YZrAg4 (Cmmm)

This crystal was modelled from YScAg4 (Cmmm) by replacing Sc by Zr.

Our DFT code relaxed the cell in r2SCAN, with our DFT code's soft PAW datasets, plane waves to 500 eV, Gaussian smearing of 0.1 eV. A copy was also relaxed with PBEsol (our DFT code).

Computing times, on virtual CPUs of a shared AMD EPYC server
Method | k-points | One run
r2SCAN (our DFT code) | 8×8×7 | 65 s on 1 CPU
PBEsol (our DFT code) | 8×8×7 | 40 s on 1 CPU
SCAN (VASP) | 8×8×7 | not given
r2SCAN-L (VASP) | 8×8×7 | not given
HSE06 (our DFT code) | 7×7×6 | 45 s on 6 CPUs
HSE12s (our DFT code) | 7×7×6 | 44 s on 6 CPUs
One run is the wall time to compute the 6-atom cell from scratch, at fixed geometry with those k-points, plus any analysis of its bands, orbitals and charges, which differs between methods.

The plasma energy is the unscreened one, from the bands' slopes on the Fermi surface, which was sampled on a fine grid of its own, and not on the k-mesh. It is not the plasmon's energy, which is shifted by transitions between bands. Among metals that have been measured, Drude fits to optical data mostly come within 10% of such values for simple and noble metals. They are up to about 40% lower for transition metals and their compounds, and lower still for strongly correlated ones. The mean over directions is a root mean square. The resistivity is only the part that phonons cause in a perfect, ordered crystal, by the Boltzmann equation with harmonic phonons and no thermal expansion. In tests, half of 74 compounds measured 1.1 to 2 times r2SCAN's value, or 1.2 to 2.1 times PBEsol's, in part from their defects. A quarter measured more, carbides often several times as much, and a few about a third less than was computed. The mean over directions is the inverse of the mean conductivity, and is near a polycrystal's value.

The crystal is orthorhombic, Cmmm (No. 65), with a = 5.156 Å, b = 9.042 Å, c = 5.144 Å. Its sites are Zr 2c (0, 1/2, 1/2); Y 2a (0, 0, 0); Ag 4i (0, 0.333, 0), 4j (0, 0.174, 1/2).

Formation energy (eV/atom): r2SCAN gives −0.170, PBEsol gives −0.210
Volume per atom (Å³): r2SCAN gives 19.98, PBEsol gives 19.36
Resistivity from phonons at 300 K (mean over directions), in μΩ cm: r2SCAN gives 24.0, PBEsol gives 23.8
Drude plasma energy (mean over directions), in eV: r2SCAN gives 2.94, PBEsol gives 2.99

It has no band gap in r2SCAN, and the states at the Fermi level are mainly Zr d and Y d. It has none in HSE06 or HSE12s either.

At 0 K, r2SCAN finds no imaginary vibration in a supercell of 48 atoms.